Relaxed structures: TaAs2

In TaAs2, every Ta atom was replaced by V or Mo. Each began in the structure of TaAs2, and the atoms and the lattice relaxed within its symmetry.

TaAs2 (C2/m), relaxed in LDA (GPAW):
{"group": "C2/m", "cell": {"a": 9.276, "b": 3.35, "c": 7.696, "beta": 119.67}, "sites": [["As", "4i", 0.0944, 0.5, 0.8912], ["As", "4i", 0.1404, 0, 0.5277], ["Ta", "4i", 0.157, 0, 0.1953]]}

TaAs2 (C2/m), relaxed in mBEEF (VASP):
{"group": "C2/m", "cell": {"a": 9.267, "b": 3.375, "c": 7.729, "beta": 119.72}, "sites": [["As", "4i", 0.0954, 0.5, 0.8946], ["As", "4i", 0.1405, 0, 0.5274], ["Ta", "4i", 0.1569, 0, 0.1957]]}

VAs2 (C2/m), relaxed in r2SCAN (VASP):
{"group": "C2/m", "cell": {"a": 9.039, "b": 3.283, "c": 7.476, "beta": 119.93}, "sites": [["As", "4i", 0.0963, 0.5, 0.8961], ["As", "4i", 0.1474, 0, 0.5345], ["V", "4i", 0.1547, 0, 0.1948]]}

VAs2 (C2/m), relaxed in PBEsol (VASP):
{"group": "C2/m", "cell": {"a": 9.01, "b": 3.236, "c": 7.411, "beta": 119.87}, "sites": [["As", "4i", 0.0958, 0.5, 0.8924], ["As", "4i", 0.1475, 0, 0.5344], ["V", "4i", 0.1541, 0, 0.1937]]}

VAs2 (C2/m), relaxed in LDA (GPAW):
{"group": "C2/m", "cell": {"a": 8.94, "b": 3.215, "c": 7.357, "beta": 119.87}, "sites": [["As", "4i", 0.0957, 0.5, 0.8925], ["As", "4i", 0.1475, 0, 0.5346], ["V", "4i", 0.1541, 0, 0.1936]]}

MoAs2 (C2/m), relaxed in LDA (GPAW):
{"group": "C2/m", "cell": {"a": 8.983, "b": 3.263, "c": 7.628, "beta": 119.15}, "sites": [["As", "4i", 0.0979, 0.5, 0.8929], ["As", "4i", 0.1461, 0, 0.5325], ["Mo", "4i", 0.1533, 0, 0.2009]]}

MoAs2 (C2/m), relaxed in mBEEF (VASP):
{"group": "C2/m", "cell": {"a": 8.981, "b": 3.269, "c": 7.697, "beta": 119.37}, "sites": [["As", "4i", 0.098, 0.5, 0.8954], ["As", "4i", 0.145, 0, 0.5304], ["Mo", "4i", 0.1546, 0, 0.2029]]}

MoAs2 (C2/m), held on the lattice of TaAs2, relaxed in r2SCAN (VASP):
{"group": "C2/m", "cell": {"a": 9.37, "b": 3.421, "c": 7.802, "beta": 119.8}, "sites": [["As", "4i", 0.0957, 0.5, 0.8976], ["As", "4i", 0.1474, 0, 0.533], ["Mo", "4i", 0.1524, 0, 0.2013]]}

MoAs2 (C2/m), held on the lattice of TaAs2, relaxed in PBEsol (VASP):
{"group": "C2/m", "cell": {"a": 9.346, "b": 3.373, "c": 7.753, "beta": 119.68}, "sites": [["As", "4i", 0.0967, 0.5, 0.8955], ["As", "4i", 0.1479, 0, 0.5337], ["Mo", "4i", 0.1517, 0, 0.2002]]}

MoAs2 (C2/m), held on the lattice of TaAs2, relaxed in LDA (GPAW):
{"group": "C2/m", "cell": {"a": 9.276, "b": 3.351, "c": 7.696, "beta": 119.68}, "sites": [["As", "4i", 0.0967, 0.5, 0.8955], ["As", "4i", 0.1478, 0, 0.5339], ["Mo", "4i", 0.1519, 0, 0.2002]]}
